Tetragonal Rb2RuCl4Br2 from first principles

The starting structure is a calculated one from the Alexandria database (agm004565058).

How was it computed?
We optimised the atoms and lattice with plane-wave PBEsol in our DFT code, keeping the symmetry. For comparison we relaxed it with the machine-learned potential MACE-MPA-0.

Computing times, on virtual CPUs of a shared AMD EPYC server
Method | k-points | One run
PBEsol (our DFT code) | 6×6×6 | 51 s on 1 CPU
r2SCAN (our DFT code) | 6×6×6 | 47 s on 1 CPU
rMS-RPBEl (VASP) | 6×6×6 | not given
MACE-MPA-0 | n/a | under 1 s on 1 CPU
One run is the wall time to compute the 9-atom cell from scratch, at fixed geometry with those k-points, plus any analysis of its bands, orbitals and charges, which differs between methods.

PBEsol often misses the gap of magnetic compounds like this one. The formation energy's elemental references include the Br2 molecule. Bulk Rb2RuCl4Br2 was computed with parallel spins. At its relaxed geometry under PBEsol, the lower of two antiparallel starts ends about 15 meV per magnetic atom higher, and no other order was tried. A review of the runs doubts the band gap from r2SCAN (our DFT code), as the run may have ended in a false, metastable or unconverged electronic or spin state.

What does the calculation predict?
Formation energy (eV/atom): PBEsol gives −1.237, MACE-MPA-0 gives −1.292
Spin moment per atom (μB): PBEsol gives 0.22
Volume per atom (Å³): PBEsol gives 27.76, MACE-MPA-0 gives 31.29
Bulk modulus (GPa): PBEsol gives 14

It has no band gap in PBEsol, and the states at the Fermi level are mainly Ru d. rMS-RPBEl in the program VASP disagrees on the volume per atom, giving 35.62 Å³. LDA in the program VASP disagrees on the volume per atom, giving 25.27 Å³. The hybrid HSE06 in our DFT code has no result, as its electronic state failed the program's own checks. The hybrid HSE06 in the program VASP has no result, as it failed a test of convergence.

What is known of its stability?
At 0 K, PBEsol finds no imaginary vibration at the zone centre, though r2SCAN in our DFT code finds it unstable, with imaginary vibration at the zone centre (down to 38i cm⁻¹).

Where are the atoms?
The crystal is tetragonal (I4/mmm). Its primitive cell in JSON:
{"lattice_angstrom": [[-3.5618, 3.5618, 4.9236], [3.5618, -3.5618, 4.9236], [3.5618, 3.5618, -4.9236]], "species": ["Cl", "Cl", "Cl", "Cl", "Br", "Br", "Rb", "Rb", "Ru"], "fractional": [[0.2304, 0.2304, 0.4608], [0.7696, 0.7696, 0.5392], [0.2304, 0.7696, 0.0], [0.7696, 0.2304, 0.0], [0.2507, 0.2507, 0.0], [0.7493, 0.7493, 0.0], [0.75, 0.25, 0.5], [0.25, 0.75, 0.5], [0.0, 0.0, 0.0]]}